Relaxed structures: TaAg

Shear strain was applied to TaAg between [110] and [001]. The strain is the decrease of the right angle between them, in hundredths of a radian. Only the atoms relaxed in the strained cells.

TaAg (P4/nmm), relaxed in SCAN (VASP):
{"group": "P4/nmm", "origin": 2, "cell": {"a": 3.382, "c": 6.084}, "sites": [["Ag", "2c", 0.25, 0.25, 0.3821], ["Ta", "2c", 0.25, 0.25, 0.8883]]}

TaAg (P4/nmm), relaxed in optB88-vdW (SIESTA):
{"group": "P4/nmm", "origin": 2, "cell": {"a": 3.419, "c": 6.18}, "sites": [["Ag", "2c", 0.25, 0.25, 0.382], ["Ta", "2c", 0.25, 0.25, 0.8881]]}

TaAg (P4/nmm), +1.5% shear strain between [110] and [001], relaxed in r2SCAN (VASP):
{"group": "C2/m", "cell": {"a": 4.812, "b": 4.812, "c": 6.123, "beta": 90.86}, "sites": [["Ag", "4i", 0.2498, 0.5, 0.383], ["Ta", "4i", 0.2494, 0.5, 0.885]]}

TaAg (P4/nmm), +1.5% shear strain between [110] and [001], relaxed in PBEsol (VASP):
{"group": "C2/m", "cell": {"a": 4.783, "b": 4.783, "c": 6.036, "beta": 90.86}, "sites": [["Ag", "4i", 0.2498, 0.5, 0.3832], ["Ta", "4i", 0.2494, 0.5, 0.8829]]}

TaAg (P4/nmm), +1.5% shear strain between [110] and [001], relaxed in optB88-vdW (SIESTA):
{"group": "C2/m", "cell": {"a": 4.836, "b": 4.836, "c": 6.178, "beta": 90.86}, "sites": [["Ag", "4i", 0.2498, 0.5, 0.382], ["Ta", "4i", 0.2494, 0.5, 0.8882]]}

TaAg (P4/nmm), +3% shear strain between [110] and [001], relaxed in r2SCAN (VASP):
{"group": "C2/m", "cell": {"a": 4.812, "b": 4.812, "c": 6.123, "beta": 91.72}, "sites": [["Ag", "4i", 0.2497, 0.5, 0.3831], ["Ta", "4i", 0.2488, 0.5, 0.885]]}

TaAg (P4/nmm), +3% shear strain between [110] and [001], relaxed in PBEsol (VASP):
{"group": "C2/m", "cell": {"a": 4.783, "b": 4.783, "c": 6.036, "beta": 91.72}, "sites": [["Ag", "4i", 0.2497, 0.5, 0.3833], ["Ta", "4i", 0.2488, 0.5, 0.8829]]}

TaAg (P4/nmm), +3% shear strain between [110] and [001], relaxed in optB88-vdW (SIESTA):
{"group": "C2/m", "cell": {"a": 4.837, "b": 4.836, "c": 6.179, "beta": 91.72}, "sites": [["Ag", "4i", 0.2495, 0.5, 0.382], ["Ta", "4i", 0.2486, 0.5, 0.8882]]}

TaAg (P4/nmm), +4.5% shear strain between [110] and [001], relaxed in r2SCAN (VASP):
{"group": "C2/m", "cell": {"a": 4.813, "b": 4.812, "c": 6.124, "beta": 92.58}, "sites": [["Ag", "4i", 0.2495, 0.5, 0.3831], ["Ta", "4i", 0.2482, 0.5, 0.885]]}

TaAg (P4/nmm), +4.5% shear strain between [110] and [001], relaxed in PBEsol (VASP):
{"group": "C2/m", "cell": {"a": 4.784, "b": 4.783, "c": 6.037, "beta": 92.58}, "sites": [["Ag", "4i", 0.2495, 0.5, 0.3833], ["Ta", "4i", 0.2482, 0.5, 0.8829]]}

TaAg (P4/nmm), +4.5% shear strain between [110] and [001], relaxed in SCAN (VASP):
{"group": "C2/m", "cell": {"a": 4.785, "b": 4.784, "c": 6.085, "beta": 92.58}, "sites": [["Ag", "4i", 0.2493, 0.5, 0.3822], ["Ta", "4i", 0.2487, 0.5, 0.8879]]}

TaAg (P4/nmm), +4.5% shear strain between [110] and [001], relaxed in optB88-vdW (SIESTA):
{"group": "C2/m", "cell": {"a": 4.837, "b": 4.836, "c": 6.18, "beta": 92.58}, "sites": [["Ag", "4i", 0.2494, 0.5, 0.3821], ["Ta", "4i", 0.248, 0.5, 0.8882]]}
